Crystal record: Ta2NbTe6 (Cm)

The starting structure is that of TaTe2 (C2/m), with 1/3 of the Ta replaced by Nb in one ordered arrangement.

The geometry is from PBE (GPAW, 450 eV cutoff) under symmetry constraints. Values from the machine-learned potential PET-OMAD-S follow a separate relaxation.

Computing times, on virtual CPUs of a shared server
Method | k-points | One run
PBE (GPAW) | 8×8×4 | 3 min on 6 CPUs
PET-OMAD-S | n/a | under 1 s on 1 CPU
One run is the wall time to compute the 9-atom cell from scratch, at fixed geometry with those k-points, plus any analysis of its bands, orbitals and charges, which differs between methods.

The density of states is a broadened average over interpolated bands, and can be 20% or more from the value at the Fermi level itself.

data_Ta2NbTe6
_symmetry_space_group_name_H-M 'Cm'
_symmetry_Int_Tables_number 8
_cell_length_a 15.179
_cell_length_b 3.645
_cell_length_c 9.646
_cell_angle_alpha 90
_cell_angle_beta 112.5
_cell_angle_gamma 90
loop_
_atom_site_label
_atom_site_fract_x
_atom_site_fract_y
_atom_site_fract_z
Nb1 0.3624 0 0.7122
Te1 0.6473 0 0.0162
Te2 0.3529 0 0.9839
Te3 0.2936 0 0.3846
Te4 0.7058 0 0.6151
Te5 0.9949 0 0.6973
Te6 0.0056 0 0.3033
Ta1 0.9997 0 0.9991
Ta2 0.6379 0 0.2884

At 0 K, PET-OMAD-S finds no imaginary vibration in a supercell of 72 atoms.

Property | PBE | PET-OMAD-S
Formation energy (eV/atom) | −0.401 | −0.401
Volume per atom (Å³) | 27.40 | 25.44
Bulk modulus (GPa) | n/a | 43
Density of states at E_F (states/eV per atom) | 0.39 | n/a

It has no band gap in PBE, and the states at the Fermi level are mainly Ta d, Te p and Nb d.